Relaxed structures: Si

In pure Si, one Si atom in 54 was replaced by P or Ga. All runs used one cell of 54 atoms, in which the atoms and the lattice relaxed.

P substituting for Si in Si (Fd-3m), 1 in 54, relaxed in PBEsol (Quantum ESPRESSO):
{"group": "F-43m", "cell": {"a": 16.274}, "sites": [["P", "4d", 0.25, 0.25, 0.75], ["Si", "4b", 0, 0, 0.5], ["Si", "16e", 0.0832, 0.0832, 0.4168], ["Si", "16e", 0.0834, 0.0834, 0.0834], ["Si", "16e", 0.1667, 0.1667, 0.8333], ["Si", "16e", 0.1667, 0.1667, 0.1667], ["Si", "24f", 0, 0, 0.1661], ["Si", "24g", 0.0835, 0.25, 0.25], ["Si", "48h", 0.0004, 0.1667, 0.3333], ["Si", "48h", 0.0835, 0.0835, 0.7491]]}

Ga substituting for Si in Si (Fd-3m), 1 in 54, relaxed in PBEsol (Quantum ESPRESSO):
{"group": "F-43m", "cell": {"a": 16.314}, "sites": [["Ga", "4d", 0.25, 0.25, 0.75], ["Si", "4b", 0, 0, 0.5], ["Si", "16e", 0.0833, 0.0833, 0.0833], ["Si", "16e", 0.0834, 0.0834, 0.4166], ["Si", "16e", 0.166, 0.166, 0.834], ["Si", "16e", 0.1667, 0.1667, 0.1667], ["Si", "24f", 0, 0, 0.167], ["Si", "24g", 0.0832, 0.25, 0.25], ["Si", "48h", 0.0003, 0.1667, 0.6667], ["Si", "48h", 0.0833, 0.0833, 0.7507]]}
